Computed properties of FeGe6Se3Te4 (R3m)

This crystal was modelled from SnGe6Se3Te4 (R3m; itself made from GeTe by substitution) by replacing Sn by Fe.

Method
Structure relaxed by r2SCAN+rVV10 in the program VASP. Relaxed separately: rev-vdW-DF2 (VASP).

Computing times, on virtual CPUs of a shared Intel Xeon server
Method | k-points | One run
r2SCAN+rVV10 (VASP) | 8×8×8 | 27 min on 16 CPUs
rev-vdW-DF2 (VASP) | 8×8×8 | 12 min on 16 CPUs
One run is the wall time to compute the 14-atom cell from scratch, at fixed geometry with those k-points, plus any analysis of its bands, orbitals and charges, which differs between methods.

A machine-learned potential finds that this structure, once disturbed, distorts and gains at least 13 meV per atom. The density of states is a broadened average over interpolated bands, and can be 20% or more from the value at the Fermi level itself. The spins were started parallel, and another order may lie lower.

Properties
Formation energy (eV/atom): r2SCAN+rVV10 gives −0.042, rev-vdW-DF2 gives −0.078
Spin moment per atom (μB): r2SCAN+rVV10 gives 0.28, rev-vdW-DF2 gives 0.27
Volume per atom (Å³): r2SCAN+rVV10 gives 23.89, rev-vdW-DF2 gives 24.09
Density of states within 0.4 eV of E_F (states/eV per atom): r2SCAN+rVV10 gives 0.25, rev-vdW-DF2 gives 0.36

It has no band gap in r2SCAN+rVV10, and the states at the Fermi level are mainly Fe d.

Structure
The crystal is trigonal (R3m). Its primitive cell in extended XYZ format, in Å:
14
Lattice="-2.0288 3.514 0 2.0288 3.514 0 0 -2.3427 -23.4586" pbc="T T T"
Ge 0 0 -0.22
Ge 0 0 -20.097
Ge 0 2.343 -16.515
Ge 0 4.685 -13.325
Ge 0 0 -10.139
Ge 0 2.343 -6.572
Se 0 0 -15.139
Se 0 2.343 -11.947
Se 0 0 -5.146
Fe 0 4.685 -3.618
Te 0 4.685 -18.479
Te 0 4.685 -8.521
Te 0 2.343 -2.18
Te 0 2.343 -22.061